Crystal record: GaHI (Immm)

GaHI was modelled from TlHBr (Immm) by replacing Tl by In, then replacing Br by I, then replacing In by Ga.

Structure relaxed by PBEsol in our DFT code. Also run on that structure: G0W0@r2SCAN (VASP). Relaxed separately: r2SCAN (our DFT code).

Computing times, on virtual CPUs of a shared AMD EPYC server
Method | k-points | One run
PBEsol (our DFT code) | 6×6×6 | 24 s on 1 CPU
r2SCAN (our DFT code) | 6×6×6 | 23 s on 1 CPU
TASK (VASP) | 6×6×6 | not given
HSE06 (VASP) | 3×3×3 | not given
G0W0@r2SCAN (VASP) | 3×3×3 | not given
evGW0@PBEsol (VASP) | 3×3×3 | not given
One run is the wall time to compute the 6-atom cell from scratch, at fixed geometry with those k-points, plus any analysis of its bands, orbitals and charges, which differs between methods.

The G0W0@r2SCAN k-mesh misses a band edge, which was reached by a step of 0.63 eV along the PBEsol bands. Spin-orbit coupling is left out of the properties listed below, though the crystal holds I. The formation energy's elemental references include the I2 molecule.

The crystal is orthorhombic (Immm). Its primitive cell in extended XYZ format, in Å:
6
Lattice="-4.5899 0 0 0 4.4976 0 2.295 -2.2488 -8.3102" pbc="T T T"
H -2.677 0 0
H -1.913 0 0
I -2.295 2.249 -5.566
I 0 0 -2.744
Ga -2.295 2.249 -2.594
Ga 0 0 -5.716

Property | Method and value
Band gap (eV) | PBEsol gives 1.83, G0W0@r2SCAN gives 3.13, r2SCAN gives 2.53
Formation energy (eV/atom) | PBEsol gives −0.263, r2SCAN gives −0.254
Volume per atom (Å³) | PBEsol gives 28.59, r2SCAN gives 31.82
Mean static permittivity | PBEsol gives 18.4
Harmonic-mean electron mass (m_e) | PBEsol gives 0.294

In PBEsol the gap is indirect; the valence edge is mainly I p and Ga s; the conduction edge is mainly Ga p. The self-consistent evGW0@PBEsol in the program VASP gives a band gap of 3.05 eV. The hybrid M05-2X in the program VASP has no result, as it failed a test of convergence. The machine-learned potential SevenNet-0 has no result, as it relaxes the parent to another structure.

At 0 K, PBEsol finds it unstable, with imaginary vibration at the zone centre (down to 80i cm⁻¹).